Relaxed structures: Ti4CoAlN2

Films of Ti4CoAlN2 with (11-20) faces were cut to different thicknesses. Each has the bulk's composition, and bare surfaces. Indices refer to the conventional cell of the ordered crystal (P-6m2). The in-plane lattice was held at the bulk's, and all atoms relaxed.

The (11-20) surface of Ti4CoAlN2 (P-6m2), 4.4 Å film, spin-polarized, relaxed in PBEsol (Quantum ESPRESSO):
24
Lattice="12.9789 0 0 0 5.0752 0 0 0 15.9316" pbc="T T F"
N 3.046 4.247 6.52
N 9.933 4.247 6.52
Ti 4.202 0.706 6.593
Ti 8.777 0.706 6.593
Al 6.489 2.423 6.579
Ti 1.921 2.66 6.584
Ti 11.057 2.66 6.584
Co 0 1.107 6.82
Ti 1.876 0.014 7.966
Ti 11.103 0.014 7.966
N 3.059 1.681 7.966
N 9.92 1.681 7.966
Co 0 3.28 7.966
Ti 4.21 3.357 7.966
Ti 8.769 3.357 7.966
Al 6.489 4.929 7.966
Co 0 1.107 9.111
Ti 4.202 0.706 9.339
Ti 8.777 0.706 9.339
Ti 1.921 2.66 9.348
Ti 11.057 2.66 9.348
Al 6.489 2.423 9.353
N 3.046 4.247 9.412
N 9.933 4.247 9.412

The (11-20) surface of Ti4CoAlN2 (P-6m2), 5.9 Å film, spin-polarized, relaxed in PBEsol (Quantum ESPRESSO):
32
Lattice="12.9789 0 0 0 5.0752 0 0 0 17.3975" pbc="T T F"
Ti 4.221 0.679 6.536
Ti 8.758 0.679 6.536
N 3.094 4.213 6.518
N 9.884 4.213 6.518
Ti 1.897 2.661 6.553
Ti 11.082 2.661 6.553
Al 6.489 2.38 6.704
Co 0 1.247 7.438
Co 0 3.566 7.683
N 3.108 1.667 7.87
N 9.871 1.667 7.87
Al 6.489 4.951 7.883
Ti 4.226 3.345 7.963
Ti 8.753 3.345 7.963
Ti 1.948 5.048 7.985
Ti 11.03 5.048 7.985
Ti 4.226 0.807 9.434
Ti 8.753 0.807 9.434
Ti 1.948 2.511 9.412
Ti 11.03 2.511 9.412
Al 6.489 2.413 9.514
N 3.108 4.205 9.527
N 9.871 4.205 9.527
Co 0 1.028 9.714
Co 0 3.784 9.96
Al 6.489 4.918 10.694
Ti 1.897 0.123 10.845
Ti 11.082 0.123 10.845
N 3.094 1.675 10.879
N 9.884 1.675 10.879
Ti 4.221 3.216 10.861
Ti 8.758 3.216 10.861

The (11-20) surface of Ti4CoAlN2 (P-6m2), 7.3 Å film, relaxed in PBEsol (Quantum ESPRESSO):
40
Lattice="12.9789 0 0 0 5.0752 0 0 0 18.8633" pbc="T T F"
Ti 4.24 0.705 6.538
Ti 8.739 0.705 6.538
Ti 1.897 2.667 6.543
Ti 11.082 2.667 6.543
N 3.103 4.225 6.487
N 9.876 4.225 6.487
Al 6.489 2.446 6.681
Co 0 1.287 7.478
Co 0 3.565 7.669
Ti 1.957 0.007 7.917
Ti 11.022 0.007 7.917
N 3.076 1.697 7.888
N 9.903 1.697 7.888
Ti 4.213 3.361 7.941
Ti 8.766 3.361 7.941
Al 6.489 4.985 7.945
Co 0 0.096 9.432
Ti 4.213 0.847 9.432
Ti 8.766 0.847 9.432
Ti 1.791 2.543 9.432
Al 6.489 2.53 9.432
Ti 11.188 2.543 9.432
N 3.089 4.214 9.432
N 9.889 4.214 9.432
Ti 1.957 0.007 10.946
Ti 11.022 0.007 10.946
Ti 4.213 3.361 10.922
Ti 8.766 3.361 10.922
Al 6.489 4.985 10.918
N 3.076 1.697 10.975
N 9.903 1.697 10.975
Co 0 3.565 11.194
Co 0 1.287 11.386
Al 6.489 2.446 12.182
Ti 4.24 0.705 12.325
Ti 8.739 0.705 12.325
Ti 1.897 2.667 12.32
Ti 11.082 2.667 12.32
N 3.103 4.225 12.376
N 9.876 4.225 12.376
